Triclinic Zr2S3OI4 from first principles

Zr2S3OI4 was modelled from ZrS2I2 (P-1) by replacing 25% of the S by O in an ordered pattern.

VASP relaxed the cell in HSE06+D3, with PBE PAW potentials (O, S, Zr_sv, I_GW), a 520 eV cutoff, Gaussian smearing of 0.02 eV, 25% exact exchange screened at 0.2 1/Å, and energies, forces and stresses corrected to twice the k-points along each axis by r2SCAN's change. A copy was also relaxed with r2SCAN+D3(BJ) (VASP).

Computing times, on virtual CPUs of a shared Intel Xeon server
Method | k-points | One run
HSE06+D3 (VASP) | 2×2×2 | 4.8 min on 8 CPUs
r2SCAN+D3(BJ) (VASP) | 4×4×4 | 6.3 min on 4 CPUs
PBE0 (VASP) | 3×2×2 | 2.4 min on 12 CPUs
One run is the wall time to compute the 10-atom cell from scratch, at fixed geometry with those k-points, plus any analysis of its bands, orbitals and charges, which differs between methods. Semilocal runs correct the energies, forces and stresses of HSE06+D3 (VASP) for a coarse k-mesh, and a single run's time leaves them out.

Spin-orbit coupling is left out of the properties listed below, though the crystal holds I. The formation energy's elemental references include the I2 molecule and the S8 molecule. HSE06+D3 (VASP): In tests on layered crystals, this functional mostly had a layer's own lattice within 1%, but put the layers 2 to 3% too far apart. The HSE06+D3 k-mesh is coarse, which can put its gap about 0.1 eV off.

The crystal is triclinic (P1). Its primitive cell in fractional coordinates:
a, b, c = 7.077, 7.101, 7.799 Å; α, β, γ = 69.08°, 65.04°, 61.56°
O 0.0779 0.0411 0.7958
S 0.8941 0.9456 0.2739
S 0.2891 0.8008 0.8463
S 0.7065 0.2201 0.1257
Zr 0.1408 0.1327 0.994
Zr 0.8703 0.8637 0.9927
I 0.0434 0.4189 0.2395
I 0.9651 0.5746 0.7463
I 0.4405 0.82 0.2432
I 0.5725 0.1826 0.7425

Band gap (eV): HSE06+D3 gives 2.61, r2SCAN+D3(BJ) gives 1.87
Formation energy (eV/atom): r2SCAN+D3(BJ) gives −1.421
Volume per atom (Å³): HSE06+D3 gives 30.64, r2SCAN+D3(BJ) gives 29.84

In HSE06+D3 the gap is indirect; the valence edge is mainly I p and S p. PBE0 typically makes a semiconductor's gap 0.5 eV too wide. The hybrid PBE0 in the program VASP disagrees on the band gap, giving 3.32 eV.

At 0 K, the machine-learned potential SevenNet-l3i5+D3(BJ) finds no imaginary vibration in a supercell of 80 atoms. Its HSE06+D3 energy of mixing from ZrS2I2 and ZrO2I2 in the P-1 structure is −30 meV/atom.